Crystal record: Nb3CN2 (Ima2)

This crystal was derived from Ta3CN2 (Ima2; itself made from TaN by substitution) by replacing Ta by Nb.

How was it computed?
Structure relaxed by r2SCAN in our DFT code. Relaxed separately: PBEsol (our DFT code).

Computing times, on virtual CPUs of a shared AMD EPYC server
Method | k-points | One run
r2SCAN (our DFT code) | 8×8×8 | 1.7 min on 1 CPU
PBEsol (our DFT code) | 8×8×8 | 93 s on 1 CPU
SCAN (VASP) | 8×8×8 | not given
HSE06 (our DFT code) | 8×8×8 | 91 s on 12 CPUs
PBEsol+DMFT (w2dynamics) | 8×8×8 | not given
One run is the wall time to compute the 12-atom cell from scratch, at fixed geometry with those k-points, plus any analysis of its bands, orbitals and charges, which differs between methods. DMFT's k-points and times are for primitive cells, which can have fewer atoms, and one run covers its bands and all the iterations of its loop.

The formation energy's elemental references include diamond-cubic C. The resistivity is only the part that phonons cause in a perfect, ordered crystal, by the Boltzmann equation with harmonic phonons and no thermal expansion. In tests, half of 74 compounds measured 1.1 to 2 times r2SCAN's value, or 1.2 to 2.1 times PBEsol's, in part from their defects. A quarter measured more, carbides often several times as much, and a few about a third less than was computed. The mean over directions is the inverse of the mean conductivity, and is near a polycrystal's value.

Where are the atoms?
The crystal is orthorhombic (Ima2). Its primitive cell in extended XYZ format, in Å:
12
Lattice="-2.9282 4.5419 2.6438 2.9282 -4.5419 2.6438 2.9282 4.5419 -2.6438" pbc="T T T"
C 4.392 1.758 0.287
C -1.464 2.784 2.93
N 1.464 4.55 0.735
N 1.464 2.762 2.932
N 1.464 1.78 0.288
N 1.464 -0.008 3.379
Nb 1.464 4.521 -1.303
Nb -0.016 3.027 1.319
Nb 0.016 6.057 1.319
Nb 1.464 0.021 1.341
Nb 2.944 3.027 1.319
Nb -0.016 1.515 3.963

What does the calculation predict?
Property | Method and value
Formation energy (eV/atom) | r2SCAN gives −1.016, PBEsol gives −0.973
Volume per atom (Å³) | r2SCAN gives 11.72, PBEsol gives 11.48
Resistivity from phonons at 300 K (mean over directions), in μΩ cm | r2SCAN gives 34.7, PBEsol gives 30.5
Bulk modulus (GPa) | PBEsol gives 291

It has no band gap in r2SCAN, and the states at the Fermi level are mainly Nb d. It has none in HSE06 either. The machine-learned potential SevenNet-0 disagrees on the formation energy, giving −0.637 eV/atom. Dynamical mean-field theory (PBEsol+DMFT in w2dynamics; U = 3.1 eV and J = 0.48 eV on Nb d; a static U of 6 eV on N p) describes the paramagnet at 600 K. Such results depend on U and J, and some true Mott insulators stay metals. The paramagnet is a Fermi liquid. It has a mass enhancement of 1.1 and no large unscreened d moment.

What is known of its stability?
At 0 K, r2SCAN finds no imaginary vibration in a supercell of 96 atoms.